Mg2AlSi2 (Immm)

Mg2AlSi2 was built from Sc2AlSi2 (Immm) by replacing Sc by Mg.

How was it computed?
r2SCAN: meta-GGA DFT (our DFT code), gave the structure
PBEsol: plane-wave DFT (our DFT code), relaxed for itself
MACE-MPA-0: machine-learned potential, relaxed for itself
GAM: plane-wave DFT (VASP), relaxed for itself

Computing times, on virtual CPUs of a shared AMD EPYC server
Method | k-points | One run
r2SCAN (our DFT code) | 12×12×12 | 79 s on 1 CPU
PBEsol (our DFT code) | 12×12×12 | 37 s on 1 CPU
GAM (VASP) | 12×12×12 | not given
r2SCAN+SOC (our DFT code) | 12×12×12 | 66 s on 2 CPUs
MACE-MPA-0 | n/a | under 1 s on 1 CPU
One run is the wall time to compute the 5-atom cell from scratch, at fixed geometry with those k-points, plus any analysis of its bands, orbitals and charges, which differs between methods.

GAM is a nonseparable gradient functional of the Minnesota family, made for molecules, including those with transition metals. The density of states is a broadened average over interpolated bands, and can be 20% or more from the value at the Fermi level itself.

What does the calculation predict?
Formation energy (eV/atom): r2SCAN gives 0.027, PBEsol gives −0.020, MACE-MPA-0 gives 0.033, GAM gives 0.269
Volume per atom (Å³): r2SCAN gives 17.95, PBEsol gives 17.90, MACE-MPA-0 gives 18.48, GAM gives 16.11
Bulk modulus (GPa): r2SCAN gives 73, PBEsol gives 69, MACE-MPA-0 gives 57
Density of states at E_F (states/eV per atom): r2SCAN gives 0.31, PBEsol gives 0.35, GAM gives 0.35
Shear modulus (GPa): r2SCAN gives 31, PBEsol gives 27, MACE-MPA-0 gives 17
Debye temperature from elasticity (K): r2SCAN gives 452, PBEsol gives 422, MACE-MPA-0 gives 344
Highest phonon at Γ (cm⁻¹): PBEsol gives 435, MACE-MPA-0 gives 327

It has no band gap in r2SCAN, and the states at the Fermi level are mainly Si p and Al p.

What is known of its stability?
At 0 K, PBEsol finds no imaginary vibration at the zone centre. In r2SCAN it is unstable against its elements.

Where are the atoms?
The crystal is orthorhombic, Immm (No. 71), with a = 3.958 Å, b = 5.546 Å, c = 8.178 Å. Its sites are Al 2b (1/2, 0, 0); Si 4g (0, 0.290, 0); Mg 4i (0, 0, 0.286).